BiSb3Si2O10 (P1)

This crystal was built from Bi2SiO5 (Cmc21) by replacing 75% of the Bi by Sb in an ordered pattern.

How was it computed?
We optimised the atoms and lattice with plane-wave PBEsol in our DFT code. We then ran G0W0@PBEsol (VASP) on the result.

Computing times, on virtual CPUs of a shared AMD EPYC server
Method | k-points | One run
PBEsol (our DFT code) | 5×5×5 | 1.8 min on 1 CPU
HSE06 (our DFT code) | 3×3×3 | 86 s on 1 CPU
G0W0@PBEsol (VASP) | 2×2×2 | not given
evGW0@r2SCAN (VASP) | 2×2×2 | not given
One run is the wall time to compute the 16-atom cell from scratch, at fixed geometry with those k-points, plus any analysis of its bands, orbitals and charges, which differs between methods.

The G0W0@PBEsol gap is rough, as its basis and k-mesh aren't fully converged. Spin-orbit coupling is left out of the properties listed below, though the crystal holds Bi and Sb.

Where are the atoms?
The crystal is triclinic (P1). Its primitive cell in POSCAR format:
BiSb3Si2O10
1.0
7.6192 -2.6598 0.0459
7.6276 2.6829 0.0791
0.0441 0.0322 5.3355
O Si Sb Bi
10 2 3 1
Direct
0.4589 0.5317 0.2891
0.5169 0.47 0.7946
0.2632 0.9219 0.58
0.7599 0.0655 0.1031
0.0589 0.7646 0.5894
0.9183 0.2674 0.0818
0.7071 0.8132 0.7928
0.2756 0.2057 0.2565
0.1986 0.2777 0.7589
0.8055 0.7148 0.3014
0.3185 0.6817 0.559
0.6773 0.3231 0.0646
0.3735 0.9592 0.9697
0.641 0.0322 0.4849
0.9641 0.3622 0.4681
0.0625 0.6089 0.99

What does the calculation predict?
Property | PBEsol | G0W0@PBEsol
Band gap (eV) | 2.57 | 3.83
Formation energy (eV/atom) | −1.880 | n/a
Volume per atom (Å³) | 13.58 | n/a
Mean static permittivity | 32.3 | n/a

In PBEsol the gap is indirect; the valence edge is mainly O p and Sb s; the conduction edge is mainly Sb p, Bi p and O s. The self-consistent evGW0@r2SCAN in the program VASP gives a band gap of 4.13 eV. r2SCAN in our DFT code has no result, as its relaxation didn't settle in 14 steps.

What is known of its stability?
At 0 K, PBEsol finds no imaginary vibration at the zone centre.